Relaxed structures: Sc3Ga2Al2N7

A uniaxial stress strained Sc3Ga2Al2N7 along [11-20]. Positive strain is tensile. The atoms and the rest of the lattice relaxed, so that the only stress is the imposed one.

Sc3Ga2Al2N7 (R3m), -1.2% uniaxial strain along [11-20], relaxed in HSE06:
{"group": "Cm", "cell": {"a": 5.285, "b": 3.003, "c": 17.349, "beta": 95.45}, "sites": [["Al", "2a", 0.1433, 0, 0.423], ["Al", "2a", 0.2851, 0, 0.8596], ["Ga", "2a", 0.2139, 0.5, 0.1459], ["Ga", "2a", 0.4278, 0, 0.2862], ["N", "2a", 0.0006, 0.5, 0.4885], ["N", "2a", 0.072, 0, 0.2164], ["N", "2a", 0.1421, 0.5, 0.9254], ["N", "2a", 0.2145, 0, 0.6415], ["N", "2a", 0.288, 0.5, 0.3574], ["N", "2a", 0.356, 0, 0.0773], ["N", "2a", 0.4284, 0.5, 0.7944], ["Sc", "2a", 0.0714, 0.5, 0.7179], ["Sc", "2a", 0.3574, 0.5, 0.5647], ["Sc", "2a", 0.4994, 0.5, 0.0017]]}

Sc3Ga2Al2N7 (R3m), -1.2% uniaxial strain along [11-20], relaxed in PBEsol:
{"group": "Cm", "cell": {"a": 5.283, "b": 3.003, "c": 17.339, "beta": 95.52}, "sites": [["Al", "2a", 0.1435, 0, 0.4237], ["Al", "2a", 0.2851, 0, 0.8594], ["Ga", "2a", 0.2138, 0.5, 0.1452], ["Ga", "2a", 0.4278, 0, 0.2862], ["N", "2a", 0.0004, 0.5, 0.4891], ["N", "2a", 0.072, 0, 0.2161], ["N", "2a", 0.1419, 0.5, 0.9253], ["N", "2a", 0.2145, 0, 0.6417], ["N", "2a", 0.2882, 0.5, 0.3579], ["N", "2a", 0.356, 0, 0.0767], ["N", "2a", 0.4286, 0.5, 0.7942], ["Sc", "2a", 0.0714, 0.5, 0.7179], ["Sc", "2a", 0.3574, 0.5, 0.5652], ["Sc", "2a", 0.4994, 0.5, 0.0013]]}

Sc3Ga2Al2N7 (R3m), -1.2% uniaxial strain along [11-20], relaxed in r2SCAN:
{"group": "Cm", "cell": {"a": 5.295, "b": 3.008, "c": 17.396, "beta": 95.44}, "sites": [["Al", "2a", 0.1435, 0, 0.423], ["Al", "2a", 0.285, 0, 0.8597], ["Ga", "2a", 0.2137, 0.5, 0.1458], ["Ga", "2a", 0.4276, 0, 0.2861], ["N", "2a", 0.0007, 0.5, 0.4882], ["N", "2a", 0.0721, 0, 0.2164], ["N", "2a", 0.142, 0.5, 0.9252], ["N", "2a", 0.2146, 0, 0.6415], ["N", "2a", 0.2882, 0.5, 0.3575], ["N", "2a", 0.3559, 0, 0.0776], ["N", "2a", 0.4284, 0.5, 0.7947], ["Sc", "2a", 0.0713, 0.5, 0.7179], ["Sc", "2a", 0.3576, 0.5, 0.5646], ["Sc", "2a", 0.4994, 0.5, 0.0017]]}

Sc3Ga2Al2N7 (R3m), -1.2% uniaxial strain along [11-20], relaxed in r2SCAN+D3(BJ)-ATM:
{"group": "Cm", "cell": {"a": 5.282, "b": 3.001, "c": 17.357, "beta": 95.47}, "sites": [["Al", "2a", 0.1434, 0, 0.423], ["Al", "2a", 0.2851, 0, 0.8597], ["Ga", "2a", 0.2137, 0.5, 0.1459], ["Ga", "2a", 0.4277, 0, 0.2862], ["N", "2a", 0.0005, 0.5, 0.4881], ["N", "2a", 0.0719, 0, 0.2164], ["N", "2a", 0.142, 0.5, 0.9252], ["N", "2a", 0.2145, 0, 0.6415], ["N", "2a", 0.2881, 0.5, 0.3575], ["N", "2a", 0.3561, 0, 0.0776], ["N", "2a", 0.4286, 0.5, 0.7948], ["Sc", "2a", 0.0714, 0.5, 0.7179], ["Sc", "2a", 0.3575, 0.5, 0.5646], ["Sc", "2a", 0.4994, 0.5, 0.0017]]}

Sc3Ga2Al2N7 (R3m), +1.2% uniaxial strain along [11-20], relaxed in HSE06:
{"group": "Cm", "cell": {"a": 5.244, "b": 3.076, "c": 17.323, "beta": 96.18}, "sites": [["Al", "2a", 0.1386, 0, 0.4231], ["Al", "2a", 0.2881, 0, 0.8596], ["Ga", "2a", 0.2165, 0.5, 0.1458], ["Ga", "2a", 0.4293, 0, 0.2862], ["N", "2a", 0.0721, 0, 0.2164], ["N", "2a", 0.1416, 0.5, 0.9255], ["N", "2a", 0.2132, 0, 0.6415], ["N", "2a", 0.2838, 0.5, 0.3574], ["N", "2a", 0.3622, 0, 0.0772], ["N", "2a", 0.4345, 0.5, 0.7943], ["N", "2a", 0.4919, 0, 0.4887], ["Sc", "2a", 0.0018, 0, 0.0017], ["Sc", "2a", 0.0739, 0.5, 0.7179], ["Sc", "2a", 0.3525, 0.5, 0.5647]]}

Sc3Ga2Al2N7 (R3m), +1.2% uniaxial strain along [11-20], relaxed in r2SCAN:
{"group": "Cm", "cell": {"a": 5.254, "b": 3.082, "c": 17.37, "beta": 96.17}, "sites": [["Al", "2a", 0.1384, 0, 0.423], ["Al", "2a", 0.2882, 0, 0.8597], ["Ga", "2a", 0.2168, 0.5, 0.1457], ["Ga", "2a", 0.4295, 0, 0.2861], ["N", "2a", 0.0721, 0, 0.2163], ["N", "2a", 0.1416, 0.5, 0.9254], ["N", "2a", 0.2132, 0, 0.6415], ["N", "2a", 0.2836, 0.5, 0.3575], ["N", "2a", 0.3624, 0, 0.0774], ["N", "2a", 0.4347, 0.5, 0.7946], ["N", "2a", 0.4916, 0, 0.4884], ["Sc", "2a", 0.0019, 0, 0.0017], ["Sc", "2a", 0.074, 0.5, 0.7179], ["Sc", "2a", 0.3523, 0.5, 0.5647]]}

Sc3Ga2Al2N7 (R3m), +2.4% uniaxial strain along [11-20], relaxed in HSE06:
{"group": "Cm", "cell": {"a": 5.226, "b": 3.112, "c": 17.317, "beta": 96.56}, "sites": [["Al", "2a", 0.1361, 0, 0.4231], ["Al", "2a", 0.2897, 0, 0.8596], ["Ga", "2a", 0.2179, 0.5, 0.1457], ["Ga", "2a", 0.4296, 0, 0.2861], ["N", "2a", 0.0719, 0, 0.2164], ["N", "2a", 0.1415, 0.5, 0.9256], ["N", "2a", 0.2126, 0, 0.6415], ["N", "2a", 0.2817, 0.5, 0.3575], ["N", "2a", 0.3653, 0, 0.0771], ["N", "2a", 0.4376, 0.5, 0.7943], ["N", "2a", 0.4877, 0, 0.4888], ["Sc", "2a", 0.0031, 0, 0.0017], ["Sc", "2a", 0.0753, 0.5, 0.7178], ["Sc", "2a", 0.35, 0.5, 0.5647]]}

Sc3Ga2Al2N7 (R3m), +2.4% uniaxial strain along [11-20], relaxed in PBEsol:
{"group": "Cm", "cell": {"a": 5.228, "b": 3.112, "c": 17.291, "beta": 96.46}, "sites": [["Al", "2a", 0.1365, 0, 0.4238], ["Al", "2a", 0.2895, 0, 0.8594], ["Ga", "2a", 0.2176, 0.5, 0.145], ["Ga", "2a", 0.43, 0, 0.2861], ["N", "2a", 0.0717, 0, 0.2161], ["N", "2a", 0.1417, 0.5, 0.9255], ["N", "2a", 0.2128, 0, 0.6418], ["N", "2a", 0.2817, 0.5, 0.358], ["N", "2a", 0.3647, 0, 0.0765], ["N", "2a", 0.437, 0.5, 0.7941], ["N", "2a", 0.4885, 0, 0.4895], ["Sc", "2a", 0.0028, 0, 0.0013], ["Sc", "2a", 0.0751, 0.5, 0.7178], ["Sc", "2a", 0.3505, 0.5, 0.5653]]}

Sc3Ga2Al2N7 (R3m), +2.4% uniaxial strain along [11-20], relaxed in r2SCAN:
{"group": "Cm", "cell": {"a": 5.235, "b": 3.118, "c": 17.364, "beta": 96.55}, "sites": [["Al", "2a", 0.1357, 0, 0.423], ["Al", "2a", 0.2898, 0, 0.8596], ["Ga", "2a", 0.2185, 0.5, 0.1457], ["Ga", "2a", 0.4301, 0, 0.286], ["N", "2a", 0.0717, 0, 0.2164], ["N", "2a", 0.1416, 0.5, 0.9255], ["N", "2a", 0.2125, 0, 0.6416], ["N", "2a", 0.2812, 0.5, 0.3576], ["N", "2a", 0.3657, 0, 0.0774], ["N", "2a", 0.4377, 0.5, 0.7946], ["N", "2a", 0.4872, 0, 0.4885], ["Sc", "2a", 0.0033, 0, 0.0017], ["Sc", "2a", 0.0753, 0.5, 0.7178], ["Sc", "2a", 0.3497, 0.5, 0.5647]]}

Sc3Ga2Al2N7 (R3m), +2.4% uniaxial strain along [11-20], relaxed in r2SCAN+D3(BJ)-ATM:
{"group": "Cm", "cell": {"a": 5.224, "b": 3.111, "c": 17.319, "beta": 96.5}, "sites": [["Al", "2a", 0.1358, 0, 0.423], ["Al", "2a", 0.2897, 0, 0.8596], ["Ga", "2a", 0.2183, 0.5, 0.1457], ["Ga", "2a", 0.4299, 0, 0.286], ["N", "2a", 0.0721, 0, 0.2164], ["N", "2a", 0.1415, 0.5, 0.9254], ["N", "2a", 0.2125, 0, 0.6415], ["N", "2a", 0.2816, 0.5, 0.3576], ["N", "2a", 0.3655, 0, 0.0774], ["N", "2a", 0.4376, 0.5, 0.7946], ["N", "2a", 0.4874, 0, 0.4885], ["Sc", "2a", 0.0031, 0, 0.0017], ["Sc", "2a", 0.0752, 0.5, 0.7179], ["Sc", "2a", 0.3499, 0.5, 0.5647]]}

Sc3Ga2Al2N7 (R3m), +2.4% uniaxial strain along [11-20], other dimensions held, relaxed in HSE06:
{"group": "Cm", "cell": {"a": 5.264, "b": 3.112, "c": 17.334, "beta": 95.81}, "sites": [["Al", "2a", 0.2121, 0.5, 0.1404], ["Al", "2a", 0.3612, 0.5, 0.5768], ["Ga", "2a", 0.0701, 0.5, 0.7139], ["Ga", "2a", 0.2833, 0, 0.8543], ["N", "2a", 0.0087, 0.5, 0.5111], ["N", "2a", 0.0652, 0, 0.2058], ["N", "2a", 0.1379, 0.5, 0.9229], ["N", "2a", 0.2157, 0, 0.6425], ["N", "2a", 0.287, 0.5, 0.3585], ["N", "2a", 0.359, 0, 0.0744], ["N", "2a", 0.4271, 0.5, 0.7837], ["Sc", "2a", 0.1478, 0, 0.4352], ["Sc", "2a", 0.4261, 0, 0.2822], ["Sc", "2a", 0.4988, 0.5, 0.9983]]}

Sc3Ga2Al2N7 (R3m), +2.4% uniaxial strain along [11-20], other dimensions held, relaxed in PBEsol:
{"group": "Cm", "cell": {"a": 5.264, "b": 3.112, "c": 17.319, "beta": 95.81}, "sites": [["Al", "2a", 0.2122, 0.5, 0.1406], ["Al", "2a", 0.361, 0.5, 0.5761], ["Ga", "2a", 0.0699, 0.5, 0.7139], ["Ga", "2a", 0.2836, 0, 0.855], ["N", "2a", 0.0083, 0.5, 0.5105], ["N", "2a", 0.0655, 0, 0.206], ["N", "2a", 0.1382, 0.5, 0.9236], ["N", "2a", 0.2157, 0, 0.642], ["N", "2a", 0.2869, 0.5, 0.3582], ["N", "2a", 0.3589, 0, 0.0745], ["N", "2a", 0.4272, 0.5, 0.784], ["Sc", "2a", 0.1476, 0, 0.4347], ["Sc", "2a", 0.4261, 0, 0.2822], ["Sc", "2a", 0.499, 0.5, 0.9987]]}

Sc3Ga2Al2N7 (R3m), +2.4% uniaxial strain along [11-20], other dimensions held, relaxed in r2SCAN:
{"group": "Cm", "cell": {"a": 5.274, "b": 3.118, "c": 17.381, "beta": 95.81}, "sites": [["Al", "2a", 0.212, 0.5, 0.1404], ["Al", "2a", 0.3614, 0.5, 0.5769], ["Ga", "2a", 0.0698, 0.5, 0.714], ["Ga", "2a", 0.2831, 0, 0.8544], ["N", "2a", 0.0091, 0.5, 0.5114], ["N", "2a", 0.065, 0, 0.2055], ["N", "2a", 0.1377, 0.5, 0.9227], ["N", "2a", 0.2159, 0, 0.6424], ["N", "2a", 0.287, 0.5, 0.3584], ["N", "2a", 0.359, 0, 0.0745], ["N", "2a", 0.4271, 0.5, 0.7837], ["Sc", "2a", 0.148, 0, 0.4352], ["Sc", "2a", 0.4261, 0, 0.2821], ["Sc", "2a", 0.4988, 0.5, 0.9983]]}

Sc3Ga2Al2N7 (R3m), +2.4% uniaxial strain along [11-20], other dimensions held, relaxed in r2SCAN+D3(BJ)-ATM:
{"group": "Cm", "cell": {"a": 5.261, "b": 3.111, "c": 17.34, "beta": 95.8}, "sites": [["Al", "2a", 0.212, 0.5, 0.1404], ["Al", "2a", 0.3615, 0.5, 0.5769], ["Ga", "2a", 0.0699, 0.5, 0.7139], ["Ga", "2a", 0.2831, 0, 0.8544], ["N", "2a", 0.009, 0.5, 0.5115], ["N", "2a", 0.065, 0, 0.2055], ["N", "2a", 0.1377, 0.5, 0.9227], ["N", "2a", 0.2159, 0, 0.6425], ["N", "2a", 0.287, 0.5, 0.3584], ["N", "2a", 0.359, 0, 0.0746], ["N", "2a", 0.427, 0.5, 0.7837], ["Sc", "2a", 0.148, 0, 0.4352], ["Sc", "2a", 0.4261, 0, 0.2821], ["Sc", "2a", 0.4987, 0.5, 0.9983]]}
